Relaxed structures: TaAlSi

In TaAlSi, every Ta atom was replaced by Ti, Mo or Hf. Each began in the structure of TaAlSi, and the atoms and the lattice relaxed within its symmetry.

TaAlSi (P3212), relaxed in N12 (VASP):
{"group": "P3_212", "cell": {"a": 4.846, "c": 6.716}, "sites": [["Al", "3a", 0.0134, 0.5067, 0], ["Si", "3a", 0.3571, 0.1785, 0], ["Ta", "3a", 0.1491, 0.2981, "1/3"]]}

TaAlSi (P3212), relaxed in rSCAN (VASP):
{"group": "P3_212", "cell": {"a": 4.876, "c": 6.736}, "sites": [["Al", "3a", 0.015, 0.5075, 0], ["Si", "3a", 0.3594, 0.1797, 0], ["Ta", "3a", 0.1484, 0.2968, "1/3"]]}

TiAlSi (P3212), relaxed in PBEsol (our DFT code):
{"group": "P3_212", "cell": {"a": 4.857, "c": 6.633}, "sites": [["Al", "3a", 0.5075, 0.0149, "1/3"], ["Si", "3a", 0.3001, 0.15, 0], ["Ti", "3a", 0.1684, 0.3369, "1/3"]]}

TiAlSi (P3212), relaxed in N12 (VASP):
{"group": "P3_212", "cell": {"a": 4.838, "c": 6.566}, "sites": [["Al", "3a", 0.5217, 0.0435, "1/3"], ["Si", "3a", 0.2941, 0.147, 0], ["Ti", "3a", 0.1709, 0.3418, "1/3"]]}

TiAlSi (P3212), relaxed in rSCAN (VASP):
{"group": "P3_212", "cell": {"a": 4.884, "c": 6.633}, "sites": [["Al", "3a", 0.5061, 0.0121, "1/3"], ["Si", "3a", 0.3011, 0.1505, 0], ["Ti", "3a", 0.1672, 0.3344, "1/3"]]}

MoAlSi (P3212), relaxed in N12 (VASP):
{"group": "P3_212", "cell": {"a": 4.714, "c": 6.577}, "sites": [["Al", "3a", 0.3323, 0.1662, 0], ["Mo", "3a", 0.0114, 0.5057, 0], ["Si", "3a", 0.1618, 0.3235, "1/3"]]}

MoAlSi (P3212), relaxed in rSCAN (VASP):
{"group": "P3_212", "cell": {"a": 4.732, "c": 6.573}, "sites": [["Al", "3a", 0.5003, 0.0007, "1/3"], ["Mo", "3a", 0.161, 0.3219, "1/3"], ["Si", "3a", 0.3439, 0.172, 0]]}

HfAlSi (P3212), relaxed in PBEsol (our DFT code):
{"group": "P3_212", "cell": {"a": 5.06, "c": 6.901}, "sites": [["Al", "3a", 0.5157, 0.0314, "1/3"], ["Hf", "3a", 0.1706, 0.3412, "1/3"], ["Si", "3a", 0.3055, 0.1527, 0]]}

HfAlSi (P3212), relaxed in N12 (VASP):
{"group": "P3_212", "cell": {"a": 5.047, "c": 6.821}, "sites": [["Al", "3a", 0.5295, 0.059, "1/3"], ["Hf", "3a", 0.1717, 0.3434, "1/3"], ["Si", "3a", 0.3049, 0.1524, 0]]}

HfAlSi (P3212), relaxed in rSCAN (VASP):
{"group": "P3_212", "cell": {"a": 5.098, "c": 6.88}, "sites": [["Al", "3a", 0.5199, 0.0398, "1/3"], ["Hf", "3a", 0.1708, 0.3415, "1/3"], ["Si", "3a", 0.3067, 0.1534, 0]]}

MoAlSi (P3212), held on the lattice of TaAlSi, relaxed in r2SCAN (our DFT code):
{"group": "P3_212", "cell": {"a": 4.873, "c": 6.742}, "sites": [["Al", "3a", 0.5012, 0.0024, "1/3"], ["Mo", "3a", 0.1605, 0.3211, "1/3"], ["Si", "3a", 0.3405, 0.1703, 0]]}

MoAlSi (P3212), held on the lattice of TaAlSi, relaxed in PBEsol (our DFT code):
{"group": "P3_212", "cell": {"a": 4.858, "c": 6.731}, "sites": [["Al", "3a", 0.5005, 0.001, "1/3"], ["Mo", "3a", 0.1604, 0.3207, "1/3"], ["Si", "3a", 0.3404, 0.1702, 0]]}

MoAlSi (P3212), held on the lattice of TaAlSi, relaxed in N12 (VASP):
{"group": "P3_212", "cell": {"a": 4.847, "c": 6.715}, "sites": [["Al", "3a", 0.5018, 0.0036, "1/3"], ["Mo", "3a", 0.1601, 0.3201, "1/3"], ["Si", "3a", 0.3395, 0.1698, 0]]}

MoAlSi (P3212), held on the lattice of TaAlSi, relaxed in rSCAN (VASP):
{"group": "P3_212", "cell": {"a": 4.876, "c": 6.736}, "sites": [["Al", "3a", 0.5014, 0.0029, "1/3"], ["Mo", "3a", 0.1605, 0.3211, "1/3"], ["Si", "3a", 0.3408, 0.1704, 0]]}
